Orthorhombic Ga6PAs4Sb from first principles

The starting structure is that of GaAs (F-43m), with 1/6 of the As replaced by P and 1/6 of the As replaced by Sb in one ordered arrangement.

Method
We optimised the atoms and lattice with plane-wave r2SCAN in VASP, keeping the symmetry. We then ran the hybrid HSE06 (VASP) on the result.

Computing times, on virtual CPUs of a shared Intel Xeon server
Method | k-points | One run
r2SCAN (VASP) | 7×7×2 | 3.9 min on 4 CPUs
r2SCAN+D3(BJ) (VASP) | 7×7×2 | 14 min on 2 CPUs
OFR2 (VASP) | 7×7×2 | 3.8 min on 2 CPUs
HSE06 (VASP) | 4×4×1 | 4.7 min on 12 CPUs
MN12-SX (VASP) | 4×4×1 | 4.8 min on 12 CPUs
One run is the wall time to compute the 12-atom cell from scratch, at fixed geometry with those k-points, plus any analysis of its bands, orbitals and charges, which differs between methods.

Spin-orbit coupling is left out of the properties listed below, though the crystal holds Sb. The formation energy's elemental references include orthorhombic P. The thermal expansion is from quasi-harmonic theory to first order, for the perfect crystal. Against 74 measured crystals, r2SCAN's mean coefficient was typically 10% off, and one time in ten 30% or more. PBEsol's was no worse, at 9% and 21%. The phonons were computed in supercells, with k-meshes of their own. The learned potential's expansion is only a rough guide: typically 10% off PBEsol's, and at times a third or more.

Structure
{"space_group": "Pmm2 (No. 25)", "abc_angstrom": [4.038, 4.038, 17.111], "angles": [90, 90, 90], "sites": [["P", "1c", 0.5, 0, 0.9124], ["Ga", "1a", 0, 0, 0.9889], ["Ga", "1d", 0.5, 0.5, 0.1533], ["Ga", "1a", 0, 0, 0.3428], ["Ga", "1d", 0.5, 0.5, 0.5074], ["Ga", "1a", 0, 0, 0.6718], ["Ga", "1d", 0.5, 0.5, 0.8359], ["As", "1b", 0, 0.5, 0.425], ["As", "1c", 0.5, 0, 0.5896], ["As", "1b", 0, 0.5, 0.7538], ["As", "1b", 0, 0.5, 0.0712], ["Sb", "1c", 0.5, 0, 0.248]]}

Properties
Band gap (eV): r2SCAN gives 0.74, HSE06 gives 1.17
Formation energy (eV/atom): r2SCAN gives −0.404
Volume per atom (Å³): r2SCAN gives 23.25
Mean linear thermal expansion coefficient at 300 K (10⁻⁶/K): r2SCAN gives 5.58

In r2SCAN the gap is direct; the valence edge is mainly As p and Sb p; the conduction edge is mainly Ga s and As s. LDA in the program ABINIT disagrees on the band gap, giving 0.11 eV. PBEsol in the program VASP disagrees on the band gap, giving 0.29 eV.

Stability
At 0 K, r2SCAN finds no imaginary vibration at the zone centre.